Crystal record: Ba2SnPb3Te6 (Cm)

This crystal was built from SrPb2Te3 (P-3m1) by replacing Sr by Ba, then replacing 25% of the Pb by Sn in an ordered pattern.

VASP relaxed the cell in r2SCAN, with PBE PAW potentials (Sn_d, Te, Ba_sv_GW, Pb_d), a 520 eV cutoff, Gaussian smearing of 0.02 eV. That geometry also served for the hybrid HSE06 (VASP). A copy was also relaxed with PBEsol (VASP).

Computing times, on virtual CPUs of a shared Intel Xeon server
Method | k-points | One run
r2SCAN (VASP) | 5×5×5 | not given
r2SCAN (GPAW) | 5×5×5 | 32 min on 8 CPUs
PBEsol (VASP) | 5×5×5 | not given
HSE06 (VASP) | 3×3×3 | not given
One run is the wall time to compute the 12-atom cell from scratch, at fixed geometry with those k-points, plus any analysis of its bands, orbitals and charges, which differs between methods.

Spin-orbit coupling is left out of the properties listed below, though the crystal holds Pb and Te.

The crystal is monoclinic, Cm (No. 8), with a = 24.641 Å, b = 4.726 Å, c = 8.188 Å, β = 109.4°. Its sites are Ba 2a (0.9994, 0, 0.999), 2a (0.5015, 0, 0.502); Te 2a (0.2482, 0, 0.244), 2a (0.7491, 0, 0.754), 2a (0.9088, 0, 0.245), 2a (0.4078, 0, 0.739), 2a (0.5924, 0, 0.255), 2a (0.0937, 0, 0.765); Sn 2a (0.6717, 0, 0.004); Pb 2a (0.1705, 0, 0.504), 2a (0.8281, 0, 0.493), 2a (0.3287, 0, 0.996). Ba has 6 Te at 3.46 to 3.48 Å; Sn has 6 Te at 3.23 to 3.27 Å.

Property | r2SCAN | HSE06 | PBEsol
Band gap (eV) | 1.40 | 1.59 | 1.01
Formation energy (eV/atom) | −0.971 | n/a | −0.799
Volume per atom (Å³) | 37.47 | n/a | 35.80
Harmonic-mean electron mass (m_e) | 0.210 | n/a | 0.171
Harmonic-mean hole mass (m_e) | 0.34 | n/a | 0.27

In r2SCAN the gap is direct in this ordered cell; the valence edge is mainly Te p; the conduction edge is mainly Pb p and Te s.

At 0 K, the machine-learned potential PET-MAD-S 1.6 finds no imaginary vibration in a supercell of 48 atoms.